Relaxed structures: TiAu3

Films of TiAu3 with (100) faces were cut to different thicknesses. Each has the bulk's composition, and bare surfaces. Indices refer to the conventional cell of the ordered crystal (I4/mmm). On the tetragonal axes of the simpler crystal in which Ti and Au aren't told apart, (100) is of the type {110}. The in-plane lattice was held at the bulk's, and all atoms relaxed.

TiAu3 (I4/mmm), spin-polarized, relaxed in PBE (VASP):
{"group": "I4/mmm", "cell": {"a": 4.26, "c": 7.648}, "sites": [["Au", "2b", 0, 0, 0.5], ["Au", "4d", 0, 0.5, 0.25], ["Ti", "2a", 0, 0, 0]]}

The (100) surface of TiAu3 (I4/mmm), 4.3 Å film, spin-polarized, relaxed in PBE (VASP):
8
Lattice="7.6479 0 0 0 4.2601 0 0 0 15.1299" pbc="T T F"
Au 0 2.13 6.128
Au 2.255 0 6.341
Au 5.393 0 6.341
Ti 3.824 2.13 7.25
Ti 0 0 7.88
Au 1.569 2.13 8.789
Au 6.078 2.13 8.789
Au 3.824 0 9.002

The (100) surface of TiAu3 (I4/mmm), 6.4 Å film, spin-polarized, relaxed in PBE (VASP):
12
Lattice="7.6479 0 0 0 4.2601 0 0 0 17.2598" pbc="T T F"
Au 2.015 0 6.419
Au 5.633 0 6.419
Au 0 2.13 6.59
Ti 3.824 2.13 6.646
Ti 0 0 8.63
Au 3.824 0 8.63
Au 1.948 2.13 8.63
Au 5.7 2.13 8.63
Ti 3.824 2.13 10.613
Au 0 2.13 10.669
Au 2.015 0 10.841
Au 5.633 0 10.841

The (100) surface of TiAu3 (I4/mmm), 8.5 Å film, spin-polarized, relaxed in PBE (VASP):
16
Lattice="7.6479 0 0 0 4.2601 0 0 0 19.3897" pbc="T T F"
Au 2.043 0 6.446
Au 5.605 0 6.446
Au 0 2.13 6.569
Ti 3.824 2.13 6.701
Ti 0 0 8.478
Au 3.824 0 8.709
Au 1.951 2.13 8.657
Au 5.697 2.13 8.657
Au 1.873 0 10.733
Au 5.775 0 10.733
Au 0 2.13 10.681
Ti 3.824 2.13 10.912
Ti 0 0 12.688
Au 3.824 0 12.821
Au 1.781 2.13 12.943
Au 5.867 2.13 12.943
